Relaxed structures: Ca2GaGeAs

In Ca2GaGeAs, one Ge atom in 6 was replaced by P or Sb. All runs used one cell of 30 atoms, in which the atoms and the lattice relaxed.

Ca2GaGeAs (started in P21/m), relaxed in HSE06:
{"group": "P-1", "cell": {"a": 4.148, "b": 7.403, "c": 8.941, "alpha": 73.1, "beta": 89.96, "gamma": 89.92}, "sites": [["As", "2i", 0.2501, 0.8254, 0.1782], ["Ca", "2i", 0.2496, 0.2278, 0.0338], ["Ca", "2i", 0.2501, 0.1673, 0.5991], ["Ga", "2i", 0.2506, 0.4898, 0.2745], ["Ge", "2i", 0.2493, 0.7038, 0.6951]]}

P substituting for Ge in Ca2GaGeAs (P21/m), 1 in 6, relaxed in r2SCAN:
30
Lattice="7.3367 -4.1153 -0.1166 -2.6678 4.1188 8.5909 -7.3363 -8.23 0.1112" pbc="T T T"
Ca 5.559 -3.079 0.146
Ca -1.763 -7.21 0.273
Ca -1.776 -3.088 0.272
As 0.832 -7.227 1.544
As 0.793 -3.096 1.539
As -6.508 -7.166 1.642
Ga -4.258 -7.196 2.338
Ga 3.055 -3.101 2.253
Ga -4.251 -3.075 2.359
Ge 4.454 -5.156 2.501
Ge -2.917 -9.246 2.605
P -2.987 -5.143 2.567
Ca 0.136 -5.15 3.436
Ca 0.239 -1.02 3.448
Ca 0.147 -9.262 3.461
Ca -2.884 -7.207 5.155
Ca -2.849 -3.062 5.163
Ca -2.869 1.024 5.175
Ge 0.274 -3.086 5.972
Ge 0.266 1.026 5.982
Ge -7.084 -3.074 6.075
Ga 1.609 -5.145 6.212
Ga 1.611 -1.027 6.244
Ga -5.753 -5.136 6.342
As -3.482 -5.133 7.031
As 3.876 -1.025 6.959
As -3.474 -1.032 7.085
Ca -0.909 -5.133 8.255
Ca -0.88 -1.026 8.314
Ca -8.217 -5.145 8.434

P substituting for Ge in Ca2GaGeAs (P21/m), 1 in 6, relaxed in PBEsol (doubtful: it relaxed to a cell whose proportions differ from the given one's by over 8%):
30
Lattice="7.2005 -4.0948 0.0107 -2.4751 4.0933 8.3947 -7.1993 -8.1877 -0.0093" pbc="T T T"
Ca -1.819 -3.075 0.241
Ca 5.379 -3.063 0.24
Ca -1.805 -7.157 0.259
As 0.768 -7.196 1.475
As -6.447 -7.137 1.451
As 0.722 -3.08 1.474
Ga -4.267 -7.161 2.342
Ga -4.255 -3.063 2.36
Ga 2.911 -3.088 2.377
P -2.96 -5.121 2.522
Ge -2.882 -9.203 2.554
Ge 4.35 -5.13 2.569
Ca 0.199 -9.218 3.414
Ca 0.193 -5.13 3.382
Ca 0.274 -1.014 3.4
Ca -2.742 -7.159 5.008
Ca -2.698 -3.062 5.01
Ca -2.717 1.018 5.023
Ge -6.787 -3.06 5.805
Ge 0.438 -3.074 5.827
Ge 0.437 1.019 5.837
Ga 1.805 -5.122 6.037
Ga -5.429 -5.106 6.062
Ga 1.808 -1.028 6.072
As -3.22 -5.103 6.911
As -3.209 -1.03 6.944
As 4.009 -1.021 6.947
Ca -0.671 -5.118 8.097
Ca -0.649 -1.027 8.148
Ca -7.848 -5.126 8.153

P substituting for Ge in Ca2GaGeAs (P21/m), 1 in 6, relaxed in HSE06:
30
Lattice="7.3747 -4.1599 -0.0839 -2.6218 4.2003 8.6421 -7.3128 -8.2069 -0.0093" pbc="T T T"
Ca -1.718 -7.242 0.245
Ca 5.585 -3.136 0.191
Ca -1.768 -3.097 0.26
As 0.897 -7.235 1.481
As -6.482 -7.131 1.517
As 0.817 -3.09 1.504
Ga -4.257 -7.236 2.308
Ga 3.051 -3.174 2.337
Ga -4.257 -3.134 2.404
P -2.973 -5.196 2.548
Ge 4.477 -5.228 2.545
Ge -2.893 -9.283 2.566
Ca 0.201 -9.271 3.392
Ca 0.189 -5.158 3.393
Ca 0.255 -1.017 3.438
Ca -2.798 -7.13 5.106
Ca -2.772 -2.973 5.182
Ca -2.821 1.1 5.204
Ge 0.373 -3.002 5.946
Ge -7.011 -2.949 5.986
Ge 0.344 1.118 5.981
Ga 1.733 -5.063 6.164
Ga -5.656 -5.007 6.232
Ga 1.712 -0.934 6.226
As -3.408 -5.071 7.021
As 3.956 -0.987 7.033
As -3.419 -0.957 7.124
Ca -0.818 -5.051 8.223
Ca -8.141 -5.025 8.349
Ca -0.797 -0.936 8.329

Sb substituting for Ge in Ca2GaGeAs (P21/m), 1 in 6, relaxed in r2SCAN:
30
Lattice="7.345 -4.1703 -0.0879 -2.6414 4.1704 8.6117 -7.3452 -8.341 0.0879" pbc="T T T"
Ca 5.543 -3.127 0.13
Ca -1.798 -7.333 0.205
Ca -1.778 -3.09 0.241
As 0.778 -7.301 1.525
As 0.806 -3.123 1.534
As -6.563 -7.299 1.613
Ga 2.993 -7.11 2.289
Ga 3.063 -3.12 2.274
Ga -4.35 -7.506 2.38
Ge 4.432 -5.171 2.547
Ge -2.887 -9.427 2.617
Sb -2.943 -5.218 2.593
Ca -7.122 -5.214 3.549
Ca 0.317 -5.2 3.471
Ca 0.203 -1.052 3.457
Ca -2.819 -7.333 5.189
Ca -2.848 -3.087 5.204
Ca -2.858 1.039 5.182
Ge 0.302 -3.125 6.005
Ge 0.308 1.044 5.99
Ge -7.023 -3.128 6.093
Ga -5.705 -5.218 6.347
Ga 1.633 -5.204 6.285
Ga 1.631 -1.042 6.25
As -3.428 -5.225 7.049
As 3.898 -1.042 6.983
As -3.45 -1.028 7.101
Ca -0.87 -5.213 8.336
Ca -0.872 -1.029 8.328
Ca -8.22 -5.227 8.408

Sb substituting for Ge in Ca2GaGeAs (P21/m), 1 in 6, relaxed in PBEsol (doubtful: it relaxed to a cell whose proportions differ from the given one's by over 8%):
30
Lattice="7.2029 -4.1525 0.0343 -2.4515 4.1491 8.411 -7.2007 -8.3013 -0.0303" pbc="T T T"
Ca -1.837 -7.305 0.171
Ca -1.821 -3.066 0.21
Ca 5.368 -3.112 0.212
As -6.487 -7.27 1.429
As 0.702 -7.263 1.468
As 0.734 -3.116 1.475
Ga -4.348 -7.477 2.391
Ga 2.847 -7.077 2.419
Ga 2.928 -3.104 2.382
Sb -2.92 -5.193 2.525
Ge -2.832 -9.386 2.551
Ge 4.334 -5.149 2.598
Ca -6.915 -5.192 3.376
Ca 0.314 -5.171 3.426
Ca 0.228 -1.054 3.406
Ca -2.668 -7.306 5.031
Ca -2.705 1.032 5.026
Ca -2.713 -3.067 5.051
Ge -6.716 -3.116 5.82
Ge 0.473 1.036 5.836
Ge 0.455 -3.109 5.862
Ga -5.372 -5.197 6.06
Ga 1.82 -5.178 6.103
Ga 1.822 -1.042 6.066
As -3.149 -5.203 6.905
As -3.19 -1.019 6.969
As 4.025 -1.041 6.961
Ca -7.844 -5.208 8.135
Ca -0.633 -5.188 8.186
Ca -0.64 -1.032 8.171

Sb substituting for Ge in Ca2GaGeAs (P21/m), 1 in 6, relaxed in HSE06:
30
Lattice="7.391 -4.2157 -0.0683 -2.6187 4.2435 8.6543 -7.3272 -8.3175 -0.0077" pbc="T T T"
Ca -1.768 -7.361 0.167
Ca 5.586 -3.184 0.162
Ca -1.762 -3.109 0.231
As -6.534 -7.269 1.518
As 0.82 -7.305 1.471
As 0.834 -3.123 1.51
Ga 3.074 -3.178 2.332
Ga -4.35 -7.541 2.385
Ga -4.372 -2.974 2.393
Ge -2.849 -9.458 2.569
Sb -2.945 -5.243 2.571
Ge 4.457 -5.235 2.577
Ca 0.336 -5.209 3.437
Ca 0.197 -1.056 3.445
Ca -7.113 -5.185 3.467
Ca -2.732 -7.283 5.165
Ca -2.795 -3.027 5.199
Ca -2.819 1.104 5.205
Ge -6.967 -3.011 6.03
Ge 0.38 -3.048 5.979
Ge 0.366 1.129 5.994
Ga 1.739 -5.126 6.24
Ga 1.716 -0.958 6.225
Ga -5.627 -5.105 6.261
As -3.366 -5.173 7.036
As 3.963 -1.024 7.042
As -3.41 -0.971 7.121
Ca -8.167 -5.117 8.349
Ca -0.793 -5.138 8.32
Ca -0.813 -0.952 8.342
